Relaxed structures: Nb3Al

One point defect at a time was put into Nb3Al: Al vacancy; Nb-on-Al antisite; Nb vacancy. The perfect cell has 32 atoms. Its lattice was held, and the atoms relaxed.

A neutral Al vacancy in Nb3Al (Pm-3n), 32-atom cell, relaxed in r2SCAN (VASP):
{"group": "Im-3", "cell": {"a": 10.36}, "sites": [["Al", "6b", 0, 0, 0.5], ["Al", "8c", 0.25, 0.25, 0.25], ["Nb", "24g", 0, 0.1249, 0.2515], ["Nb", "24g", 0, 0.3733, 0.2508]]}

A neutral Al vacancy in Nb3Al (Pm-3n), 32-atom cell, relaxed in PBEsol (VASP):
{"group": "Im-3", "cell": {"a": 10.281}, "sites": [["Al", "6b", 0, 0, 0.5], ["Al", "8c", 0.25, 0.25, 0.25], ["Nb", "24g", 0, 0.125, 0.2501], ["Nb", "24g", 0, 0.3737, 0.251]]}

A neutral Nb-on-Al antisite in Nb3Al (Pm-3n), 32-atom cell, relaxed in r2SCAN (VASP):
{"group": "Im-3", "cell": {"a": 10.36}, "sites": [["Al", "6b", 0, 0, 0.5], ["Al", "8c", 0.25, 0.25, 0.25], ["Nb", "2a", 0, 0, 0], ["Nb", "24g", 0, 0.124, 0.2531], ["Nb", "24g", 0, 0.376, 0.2497]]}

A neutral Nb-on-Al antisite in Nb3Al (Pm-3n), 32-atom cell, relaxed in PBEsol (VASP):
{"group": "Im-3", "cell": {"a": 10.281}, "sites": [["Al", "6b", 0, 0, 0.5], ["Al", "8c", 0.25, 0.25, 0.25], ["Nb", "2a", 0, 0, 0], ["Nb", "24g", 0, 0.1244, 0.2529], ["Nb", "24g", 0, 0.3756, 0.2498]]}

A neutral Nb vacancy in Nb3Al (Pm-3n), 32-atom cell, relaxed in r2SCAN (VASP):
{"group": "I-4m2", "cell": {"a": 10.36, "c": 10.36}, "sites": [["Al", "8i", 0, 0.2473, 0.3743], ["Al", "8i", 0, 0.2537, 0.8745], ["Nb", "2b", 0, 0, 0.5], ["Nb", "2c", 0, 0.5, 0.25], ["Nb", "2d", 0, 0.5, 0.75], ["Nb", "4e", 0, 0, 0.2347], ["Nb", "4f", 0, 0.5, 0.5037], ["Nb", "16j", 0.1241, 0.2467, 0.6271], ["Nb", "16j", 0.1255, 0.256, 0.1261]]}

A neutral Nb vacancy in Nb3Al (Pm-3n), 32-atom cell, relaxed in PBEsol (VASP):
{"group": "I-4m2", "cell": {"a": 10.281, "c": 10.281}, "sites": [["Al", "8i", 0, 0.2479, 0.375], ["Al", "8i", 0, 0.2524, 0.8749], ["Nb", "2b", 0, 0, 0.5], ["Nb", "2c", 0, 0.5, 0.25], ["Nb", "2d", 0, 0.5, 0.75], ["Nb", "4e", 0, 0, 0.2374], ["Nb", "4f", 0, 0.5, 0.5041], ["Nb", "16j", 0.1245, 0.2473, 0.6268], ["Nb", "16j", 0.1249, 0.2555, 0.1266]]}
